Relaxed structures: SiC

The amount of In in SiC was varied, by putting it in place of one Si atom (site 5 of 7) in cells of 56 and 14 atoms. In each cell the atoms and the lattice relaxed.

SiC (R3m), relaxed in r2SCAN-L (VASP):
{"group": "R3m", "cell": {"a": 3.078, "c": 52.864}, "sites": [["C", "3a", 0, 0, 0.1547], ["C", "3a", 0, 0, 0.3452], ["C", "3a", 0, 0, 0.4405], ["C", "3a", 0, 0, 0.5832], ["C", "3a", 0, 0, 0.7261], ["C", "3a", 0, 0, 0.869], ["C", "3a", 0, 0, 0.9643], ["Si", "3a", 0, 0, 0.1904], ["Si", "3a", 0, 0, 0.3809], ["Si", "3a", 0, 0, 0.4762], ["Si", "3a", 0, 0, 0.619], ["Si", "3a", 0, 0, 0.7619], ["Si", "3a", 0, 0, 0.9047], ["Si", "3a", 0, 0, 0]]}

In substituting for Si (site 5 of 7) in SiC (R3m), 3.57% In, relaxed in r2SCAN (our DFT code):
{"group": "R3m", "cell": {"a": 6.186, "c": 53.301}, "sites": [["C", "3a", 0, 0, 0.0643], ["C", "3a", 0, 0, 0.155], ["C", "3a", 0, 0, 0.3451], ["C", "3a", 0, 0, 0.5357], ["C", "3a", 0, 0, 0.6289], ["C", "3a", 0, 0, 0.7743], ["C", "3a", 0, 0, 0.9166], ["C", "9b", 0.0001, 0.5, 0.5357], ["C", "9b", 0.0002, 0.5001, 0.0597], ["C", "9b", 0.001, 0.5005, 0.9163], ["C", "9b", 0.0337, 0.5169, 0.3432], ["C", "9b", 0.167, 0.334, 0.4886], ["C", "9b", 0.167, 0.334, 0.9639], ["C", "9b", 0.1684, 0.3369, 0.1082], ["In", "3a", 0, 0, 0.0248], ["Si", "3a", 0, 0, 0.1194], ["Si", "3a", 0, 0, 0.3092], ["Si", "3a", 0, 0, 0.5002], ["Si", "3a", 0, 0, 0.5941], ["Si", "3a", 0, 0, 0.7385], ["Si", "3a", 0, 0, 0.8808], ["Si", "9b", 0, 0.5, 0.0238], ["Si", "9b", 0.0003, 0.5001, 0.1198], ["Si", "9b", 0.0007, 0.5004, 0.8807], ["Si", "9b", 0.0049, 0.5025, 0.3084], ["Si", "9b", 0.1667, 0.3334, 0.8335], ["Si", "9b", 0.167, 0.3339, 0.9282], ["Si", "9b", 0.1675, 0.335, 0.0727]]}

In substituting for Si (site 5 of 7) in SiC (R3m), 3.57% In, relaxed in PBEsol (our DFT code):
{"group": "R3m", "cell": {"a": 6.185, "c": 53.293}, "sites": [["C", "3a", 0, 0, 0.0834], ["C", "3a", 0, 0, 0.2257], ["C", "3a", 0, 0, 0.3711], ["C", "3a", 0, 0, 0.4643], ["C", "3a", 0, 0, 0.6549], ["C", "3a", 0, 0, 0.845], ["C", "3a", 0, 0, 0.9357], ["C", "9b", 0.0006, 0.5003, 0.8448], ["C", "9b", 0.0007, 0.5003, 0.3694], ["C", "9b", 0.0036, 0.5018, 0.2251], ["C", "9b", 0.1667, 0.3334, 0.7977], ["C", "9b", 0.1668, 0.3336, 0.2736], ["C", "9b", 0.1672, 0.3345, 0.4171], ["C", "9b", 0.1834, 0.3668, 0.9901], ["In", "3a", 0, 0, 0.9752], ["Si", "3a", 0, 0, 0.1192], ["Si", "3a", 0, 0, 0.2615], ["Si", "3a", 0, 0, 0.406], ["Si", "3a", 0, 0, 0.4998], ["Si", "3a", 0, 0, 0.6907], ["Si", "3a", 0, 0, 0.8807], ["Si", "9b", 0.0001, 0.5001, 0.4998], ["Si", "9b", 0.0006, 0.5003, 0.4051], ["Si", "9b", 0.0021, 0.501, 0.2606], ["Si", "9b", 0.1668, 0.3335, 0.2135], ["Si", "9b", 0.1668, 0.3336, 0.3094], ["Si", "9b", 0.167, 0.3341, 0.4526], ["Si", "9b", 0.1691, 0.3382, 0.0249]]}

In substituting for Si (site 5 of 7) in SiC (R3m), 3.57% In, relaxed in r2SCAN-L (VASP):
{"group": "R3m", "cell": {"a": 6.185, "c": 53.308}, "sites": [["C", "3a", 0, 0, 0.0644], ["C", "3a", 0, 0, 0.1551], ["C", "3a", 0, 0, 0.3451], ["C", "3a", 0, 0, 0.5357], ["C", "3a", 0, 0, 0.6289], ["C", "3a", 0, 0, 0.7743], ["C", "3a", 0, 0, 0.9166], ["C", "9b", 0.0001, 0.5, 0.5356], ["C", "9b", 0.0001, 0.5001, 0.0597], ["C", "9b", 0.001, 0.5005, 0.9163], ["C", "9b", 0.0343, 0.5171, 0.3432], ["C", "9b", 0.167, 0.334, 0.4886], ["C", "9b", 0.167, 0.334, 0.9639], ["C", "9b", 0.1685, 0.337, 0.1082], ["In", "3a", 0, 0, 0.0248], ["Si", "3a", 0, 0, 0.1194], ["Si", "3a", 0, 0, 0.3092], ["Si", "3a", 0, 0, 0.5002], ["Si", "3a", 0, 0, 0.5941], ["Si", "3a", 0, 0, 0.7385], ["Si", "3a", 0, 0, 0.8808], ["Si", "9b", 0.0003, 0.5002, 0.1198], ["Si", "9b", 0.0007, 0.5004, 0.8807], ["Si", "9b", 0.005, 0.5025, 0.3084], ["Si", "9b", 0.1667, 0.3334, 0.8335], ["Si", "9b", 0.1667, 0.3334, 0.3572], ["Si", "9b", 0.167, 0.334, 0.9282], ["Si", "9b", 0.1675, 0.335, 0.0727]]}

In substituting for Si (site 5 of 7) in SiC (R3m), 3.57% In, relaxed in HSE06 (our DFT code):
{"group": "R3m", "cell": {"a": 6.176, "c": 53.207}, "sites": [["C", "3a", 0, 0, 0.0834], ["C", "3a", 0, 0, 0.2257], ["C", "3a", 0, 0, 0.3711], ["C", "3a", 0, 0, 0.4643], ["C", "3a", 0, 0, 0.6549], ["C", "3a", 0, 0, 0.845], ["C", "3a", 0, 0, 0.9357], ["C", "9b", 0.0006, 0.5003, 0.8447], ["C", "9b", 0.0007, 0.5003, 0.3695], ["C", "9b", 0.0036, 0.5018, 0.2251], ["C", "9b", 0.1667, 0.3334, 0.7977], ["C", "9b", 0.1668, 0.3336, 0.2736], ["C", "9b", 0.1672, 0.3344, 0.4171], ["C", "9b", 0.1837, 0.3673, 0.9901], ["In", "3a", 0, 0, 0.9752], ["Si", "3a", 0, 0, 0.1192], ["Si", "3a", 0, 0, 0.2615], ["Si", "3a", 0, 0, 0.406], ["Si", "3a", 0, 0, 0.4998], ["Si", "3a", 0, 0, 0.6908], ["Si", "3a", 0, 0, 0.8807], ["Si", "9b", 0.0001, 0.5001, 0.4998], ["Si", "9b", 0.0006, 0.5003, 0.4052], ["Si", "9b", 0.0017, 0.5009, 0.2606], ["Si", "9b", 0.1668, 0.3336, 0.2135], ["Si", "9b", 0.1669, 0.3337, 0.3095], ["Si", "9b", 0.167, 0.3341, 0.4526], ["Si", "9b", 0.1692, 0.3383, 0.025]]}

In substituting for Si (site 5 of 7) in SiC (R3m), 14.3% In, spin-polarized, relaxed in r2SCAN (our DFT code):
14
Lattice="-3.1159 0 0 1.5579 -2.6984 0 1.5579 0.8995 18.4139" pbc="T T T"
C -1.558 -0.899 0.557
Si -1.558 -0.899 2.452
C 0 -1.799 3.065
Si 0 -1.799 4.968
C -1.558 -0.899 5.557
In -1.558 -0.899 7.749
C 0 0 8.959
Si 0 0 10.803
C 0 -1.799 11.433
Si 0 -1.799 13.328
C 1.558 -0.899 13.942
Si 1.558 -0.899 15.842
C 0 -1.799 16.462
Si 0 -1.799 18.356

In substituting for Si (site 5 of 7) in SiC (R3m), 14.3% In, spin-polarized, relaxed in PBEsol (our DFT code):
14
Lattice="-3.1135 0 0 1.5567 -2.6964 0 1.5567 0.8988 18.3953" pbc="T T T"
C -1.557 -0.899 0.559
Si -1.557 -0.899 2.454
C 0 -1.798 3.065
Si 0 -1.798 4.968
C -1.557 -0.899 5.558
In -1.557 -0.899 7.738
C 0 0 8.942
Si 0 0 10.789
C 0 -1.798 11.418
Si 0 -1.798 13.313
C 1.557 -0.899 13.926
Si 1.557 -0.899 15.826
C 0 -1.798 16.445
Si 0 -1.798 18.34
